Relaxed structures: FeCo2

Films of FeCo2 with (0001) faces were cut to different thicknesses. Each has the bulk's composition, and bare surfaces. Indices refer to the conventional cell of the ordered crystal (P-3m1). On the cubic axes of the simpler crystal in which Fe and Co aren't told apart, (0001) is of the type {111}. The in-plane lattice was held at the bulk's, and all atoms relaxed.

The (0001) surface of FeCo2 (P-3m1), 6.1 Å film, spin-polarized, relaxed in PBEsol (VASP):
3
Lattice="2.4657 0 0 -1.2328 2.1353 0 0 0 17.1017" pbc="T T F"
Co 1.233 0.712 6.569
Fe 0 0 8.551
Co 0 1.424 10.533

The (0001) surface of FeCo2 (P-3m1), 12.1 Å film, spin-polarized, relaxed in PBEsol (VASP):
6
Lattice="2.4657 0 0 -1.2328 2.1353 0 0 0 23.1755" pbc="T T F"
Co 1.233 0.712 6.555
Fe 0 0 8.559
Co 0 1.424 10.595
Co 1.233 0.712 12.58
Fe 0 0 14.616
Co 0 1.424 16.62

The (0001) surface of FeCo2 (P-3m1), 18.2 Å film, spin-polarized, relaxed in PBEsol (VASP):
9
Lattice="2.4657 0 0 -1.2328 2.1353 0 0 0 29.2492" pbc="T T F"
Co 1.233 0.712 6.562
Fe 0 0 8.562
Co 0 1.424 10.6
Co 1.233 0.712 12.579
Fe 0 0 14.625
Co 0 1.424 16.67
Co 1.233 0.712 18.649
Fe 0 0 20.687
Co 0 1.424 22.687
